Relaxed structures: RhCu2In

One point defect at a time was put into RhCu2In: Cu vacancy (site 2 of 2); Cu-on-Rh antisite; In-on-Rh antisite. The perfect cell has 32 atoms. Its lattice was held, and the atoms relaxed.

A neutral Cu vacancy (site 2 of 2) in RhCu2In (I-4m2), 32-atom cell, relaxed in r2SCAN:
{"group": "I-4m2", "cell": {"a": 7.854, "c": 14.751}, "sites": [["Cu", "2b", 0, 0, 0.5], ["Cu", "4f", 0, 0.5, 0.0032], ["Cu", "8h", 0.2482, 0.2518, 0.75], ["Cu", "8i", 0, 0.25, 0.8719], ["Cu", "8i", 0, 0.25, 0.3782], ["In", "2c", 0, 0.5, 0.25], ["In", "2d", 0, 0.5, 0.75], ["In", "4e", 0, 0, 0.2539], ["In", "8g", 0.2395, 0.2395, 0], ["Rh", "8i", 0, 0.249, 0.1287], ["Rh", "8i", 0, 0.2523, 0.621]]}

A neutral Cu vacancy (site 2 of 2) in RhCu2In (I-4m2), 32-atom cell, relaxed in PBEsol:
{"group": "I-4m2", "cell": {"a": 7.793, "c": 14.758}, "sites": [["Cu", "2c", 0, 0.5, 0.25], ["Cu", "4e", 0, 0, 0.2464], ["Cu", "8g", 0.2482, 0.2482, 0.5], ["Cu", "8i", 0, 0.2498, 0.1283], ["Cu", "8i", 0, 0.2502, 0.6219], ["In", "2a", 0, 0, 0], ["In", "2b", 0, 0, 0.5], ["In", "4f", 0, 0.5, 0.0043], ["In", "8h", 0.2389, 0.2611, 0.75], ["Rh", "8i", 0, 0.2474, 0.3709], ["Rh", "8i", 0, 0.2515, 0.8789]]}

A neutral Cu-on-Rh antisite in RhCu2In (I-4m2), 32-atom cell, relaxed in r2SCAN:
{"group": "I-4m2", "cell": {"a": 7.854, "c": 14.751}, "sites": [["Cu", "2a", 0, 0, 0], ["Cu", "2c", 0, 0.5, 0.25], ["Cu", "2d", 0, 0.5, 0.75], ["Cu", "4e", 0, 0, 0.2511], ["Cu", "8g", 0.2474, 0.2474, 0], ["Cu", "8i", 0, 0.2455, 0.8765], ["Cu", "8i", 0, 0.249, 0.3746], ["In", "8i", 0, 0.2499, 0.126], ["In", "8i", 0, 0.2517, 0.624], ["Rh", "2b", 0, 0, 0.5], ["Rh", "4f", 0, 0.5, 0.0013], ["Rh", "8h", 0.2484, 0.2516, 0.75]]}

A neutral Cu-on-Rh antisite in RhCu2In (I-4m2), 32-atom cell, relaxed in PBEsol:
{"group": "I-4m2", "cell": {"a": 7.793, "c": 14.758}, "sites": [["Cu", "2a", 0, 0, 0], ["Cu", "2c", 0, 0.5, 0.25], ["Cu", "2d", 0, 0.5, 0.75], ["Cu", "4e", 0, 0, 0.2509], ["Cu", "8g", 0.2476, 0.2476, 0], ["Cu", "8i", 0, 0.2459, 0.8762], ["Cu", "8i", 0, 0.2491, 0.3746], ["In", "8i", 0, 0.2498, 0.1258], ["In", "8i", 0, 0.2515, 0.6242], ["Rh", "2b", 0, 0, 0.5], ["Rh", "4f", 0, 0.5, 0.001], ["Rh", "8h", 0.2487, 0.2513, 0.75]]}

A neutral In-on-Rh antisite in RhCu2In (I-4m2), 32-atom cell, relaxed in r2SCAN:
{"group": "I-4m2", "cell": {"a": 7.854, "c": 14.751}, "sites": [["Cu", "2c", 0, 0.5, 0.25], ["Cu", "2d", 0, 0.5, 0.75], ["Cu", "4e", 0, 0, 0.2503], ["Cu", "8g", 0.2483, 0.2483, 0.5], ["Cu", "8i", 0, 0.2454, 0.3749], ["Cu", "8i", 0, 0.2485, 0.8722], ["In", "2a", 0, 0, 0], ["In", "8i", 0, 0.2516, 0.6244], ["In", "8i", 0, 0.2624, 0.1306], ["Rh", "2b", 0, 0, 0.5], ["Rh", "4f", 0, 0.5, 0.0001], ["Rh", "8h", 0.2471, 0.2529, 0.75]]}

A neutral In-on-Rh antisite in RhCu2In (I-4m2), 32-atom cell, relaxed in PBEsol:
{"group": "I-4m2", "cell": {"a": 7.793, "c": 14.758}, "sites": [["Cu", "2c", 0, 0.5, 0.25], ["Cu", "2d", 0, 0.5, 0.75], ["Cu", "4e", 0, 0, 0.2501], ["Cu", "8g", 0.2481, 0.2481, 0.5], ["Cu", "8i", 0, 0.2454, 0.3749], ["Cu", "8i", 0, 0.2485, 0.8722], ["In", "2a", 0, 0, 0], ["In", "8i", 0, 0.2514, 0.6245], ["In", "8i", 0, 0.2623, 0.1303], ["Rh", "2b", 0, 0, 0.5], ["Rh", "4f", 0, 0.5, 0.5001], ["Rh", "8h", 0.2473, 0.2527, 0.75]]}
